Computed properties of SrAu4ZnIn (I-4m2)

The starting structure is a calculated one, made by putting other elements into a structure from the Materials Project or the Crystallography Open Database and relaxing it with the learned potential PET-OMat.

The geometry is from PBEsol (our DFT code, 420 eV cutoff) under symmetry constraints. Values from the hybrid HSE06 (our DFT code), the machine-learned potential SevenNet-l3i5 and r2SCAN (our DFT code) follow a separate relaxation.

Computing times, on virtual CPUs of a shared AMD EPYC server
Method | k-points | One run
PBEsol (our DFT code) | 8×8×8 | 56 s on 1 CPU
r2SCAN (our DFT code) | 8×8×8 | 80 s on 1 CPU
HISS (our DFT code) | 7×7×7 | 61 s on 8 CPUs
HSE06 (our DFT code) | 7×7×7 | 60 s on 8 CPUs
SevenNet-l3i5 | n/a | under 1 s on 1 CPU
One run is the wall time to compute the 7-atom cell from scratch, at fixed geometry with those k-points, plus any analysis of its bands, orbitals and charges, which differs between methods.

PBEsol: This metal's shear constants change too much with the k-mesh or smearing to give. HSE06 tends to make a metal's bands too wide and its moments too large, so a GGA is often nearer to measurement. The density of states is a broadened average over interpolated bands, and can be 20% or more from the value at the Fermi level itself.

Property | PBEsol | HSE06 | SevenNet-l3i5 | r2SCAN
Formation energy (eV/atom) | −0.442 | −0.452 | −0.460 | −0.488
Volume per atom (Å³) | 19.66 | 20.45 | 21.04 | 20.22
Bulk modulus (GPa) | 97 | 84 | 79 | n/a
Density of states at E_F (states/eV per atom) | 0.37 | 0.34 | n/a | 0.36
Highest phonon at Γ (cm⁻¹) | 201 | 193 | 186 | n/a

It has no band gap in PBEsol. It has none in HISS or HSE06 either. GAM in the program VASP disagrees on the formation energy, giving −0.259 eV/atom.

At 0 K, PBEsol finds an imaginary vibration in a supercell of 56 atoms, which may only come from too few k-points, though HSE06 finds no imaginary vibration at the zone centre.

The crystal is tetragonal (I-4m2). Its primitive cell in extended XYZ format, in Å:
7
Lattice="-3.5495 3.5495 2.7311 3.5495 -3.5495 2.7311 3.5495 3.5495 -2.7311" pbc="T T T"
Zn 0 3.55 1.366
Sr 0 0 0
In 3.55 0 1.366
Au 2.159 2.159 0
Au -1.391 1.391 2.731
Au 1.391 1.391 2.731
Au 1.391 -1.391 2.731